Relaxed structures: MgC2

Films of MgC2 with (001) faces were cut to different thicknesses. Each has the bulk's composition, and bare surfaces. The in-plane lattice was held at the bulk's, and all atoms relaxed.

The (001) surface of MgC2 (I4/mmm), 5.6 Å film, relaxed in PBE (GPAW):
6
Lattice="3.6445 0 0 0 3.6445 0 0 0 17.0732" pbc="T T F"
C 0 0 6.495
Mg 1.822 1.822 7.115
C 0 0 7.761
C 1.822 1.822 9.312
Mg 0 0 9.959
C 1.822 1.822 10.578

The (001) surface of MgC2 (I4/mmm), 8.4 Å film, relaxed in PBE (GPAW):
9
Lattice="3.6445 0 0 0 3.6445 0 0 0 19.8869" pbc="T T F"
C 0 0 6.486
Mg 1.822 1.822 7.12
C 0 0 7.752
C 1.822 1.822 9.314
Mg 0 0 9.943
C 1.822 1.822 10.573
C 0 0 12.135
Mg 1.822 1.822 12.767
C 0 0 13.401

The (001) surface of MgC2 (I4/mmm), 11.3 Å film, relaxed in PBE (GPAW):
12
Lattice="3.6445 0 0 0 3.6445 0 0 0 22.7007" pbc="T T F"
C 0 0 6.488
Mg 1.822 1.822 7.114
C 0 0 7.754
C 1.822 1.822 9.306
Mg 0 0 9.947
C 1.822 1.822 10.565
C 0 0 12.135
Mg 1.822 1.822 12.754
C 0 0 13.394
C 1.822 1.822 14.947
Mg 0 0 15.587
C 1.822 1.822 16.213

The (001) surface of MgC2 (I4/mmm), 14.1 Å film, relaxed in PBE (GPAW):
15
Lattice="3.6445 0 0 0 3.6445 0 0 0 25.5144" pbc="T T F"
C 0 0 6.483
Mg 1.822 1.822 7.114
C 0 0 7.749
C 1.822 1.822 9.308
Mg 0 0 9.941
C 1.822 1.822 10.567
C 0 0 12.128
Mg 1.822 1.822 12.757
C 0 0 13.387
C 1.822 1.822 14.947
Mg 0 0 15.573
C 1.822 1.822 16.207
C 0 0 17.766
Mg 1.822 1.822 18.4
C 0 0 19.032
